Relaxed structures: ZrNi4Cu

In ZrNi4Cu, one Ni atom in 16 was replaced by Fe, Pd or Pt. All runs used one cell of 24 atoms, in which the atoms and the lattice relaxed.

ZrNi4Cu (F-43m), relaxed in PBEsol (our DFT code):
{"group": "F-43m", "cell": {"a": 6.637}, "sites": [["Cu", "4d", 0.25, 0.25, 0.75], ["Ni", "16e", 0.1241, 0.1241, 0.3759], ["Zr", "4a", 0, 0, 0]]}

ZrNi4Cu (F-43m), relaxed in vdW-DF3-opt1 (Quantum ESPRESSO):
{"group": "F-43m", "cell": {"a": 6.645}, "sites": [["Cu", "4d", 0.25, 0.25, 0.75], ["Ni", "16e", 0.1241, 0.1241, 0.3759], ["Zr", "4a", 0, 0, 0]]}

ZrNi4Cu (F-43m), relaxed in HSE06 (our DFT code):
{"group": "F-43m", "cell": {"a": 6.669}, "sites": [["Cu", "4d", 0.25, 0.25, 0.75], ["Ni", "16e", 0.1241, 0.1241, 0.3759], ["Zr", "4a", 0, 0, 0]]}

Fe substituting for Ni in ZrNi4Cu (F-43m), 1 in 16, spin-polarized, relaxed in r2SCAN (our DFT code):
{"group": "R3m", "cell": {"a": 9.489, "c": 11.496}, "sites": [["Cu", "3a", 0, 0, 0.249], ["Cu", "9b", 0.1671, 0.3341, 0.5841], ["Fe", "3a", 0, 0, 0.6246], ["Ni", "9b", 0.0007, 0.5003, 0.6237], ["Ni", "9b", 0.0849, 0.1698, 0.7883], ["Ni", "9b", 0.1674, 0.0837, 0.4618], ["Ni", "18c", 0.0846, 0.4165, 0.7918], ["Zr", "3a", 0, 0, 0.9988], ["Zr", "9b", 0.0089, 0.5045, 0.0011]]}

Fe substituting for Ni in ZrNi4Cu (F-43m), 1 in 16, spin-polarized, relaxed in PBEsol (our DFT code):
{"group": "R3m", "cell": {"a": 9.421, "c": 11.465}, "sites": [["Cu", "3a", 0, 0, 0.2493], ["Cu", "9b", 0.0005, 0.5003, 0.2505], ["Fe", "3a", 0, 0, 0.6247], ["Ni", "9b", 0.0003, 0.5001, 0.6239], ["Ni", "9b", 0.0844, 0.1688, 0.7887], ["Ni", "9b", 0.1667, 0.0834, 0.4616], ["Ni", "18c", 0.0844, 0.4165, 0.7917], ["Zr", "3a", 0, 0, 0.9988], ["Zr", "9b", 0.0066, 0.5033, 0.0009]]}

Fe substituting for Ni in ZrNi4Cu (F-43m), 1 in 16, spin-polarized, relaxed in HSE06 (our DFT code) (doubtful):
{"group": "R3m", "cell": {"a": 9.546, "c": 11.514}, "sites": [["Cu", "3a", 0, 0, 0.2489], ["Cu", "9b", 0.1677, 0.3353, 0.5838], ["Fe", "3a", 0, 0, 0.6245], ["Ni", "9b", 0.0021, 0.5011, 0.6237], ["Ni", "9b", 0.085, 0.17, 0.7872], ["Ni", "9b", 0.1681, 0.084, 0.4626], ["Ni", "18c", 0.0846, 0.4166, 0.792], ["Zr", "3a", 0, 0, 0.0001], ["Zr", "9b", 0.0116, 0.5058, 0.0008]]}

Pd substituting for Ni in ZrNi4Cu (F-43m), 1 in 16, relaxed in r2SCAN (our DFT code):
{"group": "R3m", "cell": {"a": 9.448, "c": 11.711}, "sites": [["Cu", "3a", 0, 0, 0.2484], ["Cu", "9b", 0.1696, 0.3391, 0.5822], ["Ni", "9b", 0.0008, 0.5004, 0.6243], ["Ni", "9b", 0.0844, 0.1688, 0.7979], ["Ni", "9b", 0.1665, 0.0833, 0.4523], ["Ni", "18c", 0.0838, 0.4158, 0.7927], ["Pd", "3a", 0, 0, 0.6236], ["Zr", "3a", 0, 0, 0.0024], ["Zr", "9b", 0.0029, 0.5014, 0.9997]]}

Pd substituting for Ni in ZrNi4Cu (F-43m), 1 in 16, relaxed in PBEsol (our DFT code):
{"group": "R3m", "cell": {"a": 9.409, "c": 11.66}, "sites": [["Cu", "3a", 0, 0, 0.2484], ["Cu", "9b", 0.1693, 0.3386, 0.5823], ["Ni", "9b", 0.0008, 0.5004, 0.6244], ["Ni", "9b", 0.0843, 0.1687, 0.7976], ["Ni", "9b", 0.1666, 0.0833, 0.4525], ["Ni", "18c", 0.0838, 0.4159, 0.7927], ["Pd", "3a", 0, 0, 0.6237], ["Zr", "3a", 0, 0, 0.0022], ["Zr", "9b", 0.0027, 0.5014, 0.9997]]}

Pd substituting for Ni in ZrNi4Cu (F-43m), 1 in 16, relaxed in HSE06 (our DFT code):
{"group": "R3m", "cell": {"a": 9.454, "c": 11.721}, "sites": [["Cu", "3a", 0, 0, 0.2481], ["Cu", "9b", 0.1688, 0.3376, 0.5825], ["Ni", "9b", 0.0009, 0.5004, 0.6243], ["Ni", "9b", 0.0843, 0.1686, 0.7979], ["Ni", "9b", 0.1665, 0.0832, 0.4522], ["Ni", "18c", 0.0838, 0.416, 0.7926], ["Pd", "3a", 0, 0, 0.6237], ["Zr", "3a", 0, 0, 0.0021], ["Zr", "9b", 0.0034, 0.5017, 0.9998]]}

Pt substituting for Ni in ZrNi4Cu (F-43m), 1 in 16, relaxed in r2SCAN (our DFT code):
{"group": "R3m", "cell": {"a": 9.45, "c": 11.742}, "sites": [["Cu", "3a", 0, 0, 0.2483], ["Cu", "9b", 0.1703, 0.3406, 0.5817], ["Ni", "9b", 0.0006, 0.5003, 0.6244], ["Ni", "9b", 0.0846, 0.1691, 0.7982], ["Ni", "9b", 0.1668, 0.0834, 0.4525], ["Ni", "18c", 0.084, 0.416, 0.7928], ["Pt", "3a", 0, 0, 0.6239], ["Zr", "3a", 0, 0, 0.0025], ["Zr", "9b", 0.0027, 0.5014, 0.9994]]}

Pt substituting for Ni in ZrNi4Cu (F-43m), 1 in 16, relaxed in PBEsol (our DFT code):
{"group": "R3m", "cell": {"a": 9.412, "c": 11.689}, "sites": [["Cu", "3a", 0, 0, 0.2484], ["Cu", "9b", 0.1699, 0.3398, 0.582], ["Ni", "9b", 0.0006, 0.5003, 0.6245], ["Ni", "9b", 0.0845, 0.1691, 0.798], ["Ni", "9b", 0.167, 0.0835, 0.4527], ["Ni", "18c", 0.084, 0.4161, 0.7927], ["Pt", "3a", 0, 0, 0.6239], ["Zr", "3a", 0, 0, 0.0023], ["Zr", "9b", 0.0027, 0.5013, 0.9994]]}

Pt substituting for Ni in ZrNi4Cu (F-43m), 1 in 16, relaxed in vdW-DF3-opt1 (Quantum ESPRESSO):
{"group": "R3m", "cell": {"a": 9.421, "c": 11.709}, "sites": [["Cu", "3a", 0, 0, 0.2481], ["Cu", "9b", 0.1701, 0.3401, 0.582], ["Ni", "9b", 0.0007, 0.5003, 0.6245], ["Ni", "9b", 0.0845, 0.169, 0.7982], ["Ni", "9b", 0.167, 0.0835, 0.4523], ["Ni", "18c", 0.0839, 0.4161, 0.7927], ["Pt", "3a", 0, 0, 0.6239], ["Zr", "3a", 0, 0, 0.0024], ["Zr", "9b", 0.0028, 0.5014, 0.9994]]}

Pt substituting for Ni in ZrNi4Cu (F-43m), 1 in 16, relaxed in HSE06 (our DFT code):
{"group": "R3m", "cell": {"a": 9.453, "c": 11.752}, "sites": [["Cu", "3a", 0, 0, 0.2482], ["Cu", "9b", 0.1692, 0.3385, 0.5821], ["Ni", "9b", 0.0007, 0.5004, 0.6245], ["Ni", "9b", 0.0844, 0.1688, 0.7982], ["Ni", "9b", 0.1667, 0.0834, 0.4523], ["Ni", "18c", 0.0841, 0.4163, 0.7927], ["Pt", "3a", 0, 0, 0.6239], ["Zr", "3a", 0, 0, 0.0021], ["Zr", "9b", 0.0029, 0.5014, 0.9994]]}
